Relaxed structures: LaOH

Hydrostatic pressure was applied to LaOH. The atoms and the lattice relaxed at each pressure.

LaOH (Fddd), unstable to distortion according to a learned potential, relaxed in PBE:
{"group": "Fddd", "origin": 2, "cell": {"a": 7.664, "b": 9.518, "c": 11.558}, "sites": [["H", "16d", 0, 0, 0.5], ["La", "16f", 0.125, 0.324, 0.125], ["O", "16g", 0.125, 0.125, 0.2557]]}

LaOH (Fddd), at 3 GPa, relaxed in PBE:
{"group": "Fddd", "origin": 2, "cell": {"a": 7.582, "b": 9.376, "c": 11.463}, "sites": [["H", "16d", 0, 0, 0.5], ["La", "16f", 0.125, 0.3255, 0.125], ["O", "16g", 0.125, 0.125, 0.2555]]}

LaOH (Fddd), at 6 GPa, relaxed in PBE:
{"group": "Fddd", "origin": 2, "cell": {"a": 7.512, "b": 9.241, "c": 11.388}, "sites": [["H", "16d", 0, 0, 0.5], ["La", "16f", 0.125, 0.327, 0.125], ["O", "16g", 0.125, 0.125, 0.2552]]}

LaOH (Fddd), at 9 GPa, relaxed in PBE:
{"group": "Fddd", "origin": 2, "cell": {"a": 7.449, "b": 9.113, "c": 11.329}, "sites": [["H", "16d", 0, 0, 0.5], ["La", "16f", 0.125, 0.3284, 0.125], ["O", "16g", 0.125, 0.125, 0.2549]]}

LaOH (Fddd), at 12 GPa, relaxed in PBE:
{"group": "Fddd", "origin": 2, "cell": {"a": 7.392, "b": 8.987, "c": 11.286}, "sites": [["H", "16d", 0, 0, 0.5], ["La", "16f", 0.125, 0.3298, 0.125], ["O", "16g", 0.125, 0.125, 0.2545]]}
